Crystal record: Lu2OIBr (C2/m)

This crystal was modelled from Y2OBr2 (C2/m) by replacing 50% of the Br by I in an ordered pattern, then replacing Y by Lu.

r2SCAN+D3(BJ): meta-GGA DFT (VASP), gave the structure
HSE06+D3(BJ): hybrid DFT (VASP), at the r2SCAN+D3(BJ) geometry
rev-vdW-DF2: plane-wave DFT (VASP), relaxed for itself

Computing times, on virtual CPUs of a shared Intel Xeon server
Method | k-points | One run
r2SCAN+D3(BJ) (VASP) | 8×5×8 | 5.1 min on 16 CPUs
rev-vdW-DF2 (VASP) | 8×5×8 | 3.4 min on 16 CPUs
HSE06+D3(BJ) (VASP) | 5×3×5 | 2.2 h on 16 CPUs
One run is the wall time to compute the 10-atom cell from scratch, at fixed geometry with those k-points, plus any analysis of its bands, orbitals and charges, which differs between methods.

Spin-orbit coupling is left out of the properties listed below, though the crystal holds I. The formation energy's elemental references include the Br2 molecule and the I2 molecule.

The crystal is monoclinic, C2/m (No. 12), with a = 20.362 Å, b = 3.860 Å, c = 6.566 Å, β = 91.2°. Its sites are O 4i (0.2095, 0, 0.083); I 4i (0.0793, 0, 0.740); Br 4i (0.5921, 0, 0.249); Lu 4i (0.1821, 0, 0.403), 4i (0.3165, 0, 0.078).

Method | Band gap (eV) | Formation energy (eV/atom) | Volume per atom (Å³)
r2SCAN+D3(BJ) | 0.20 | −2.402 | 25.80
HSE06+D3(BJ) | 0.53 | n/a | n/a
rev-vdW-DF2 | 0.10 | −2.250 | 25.70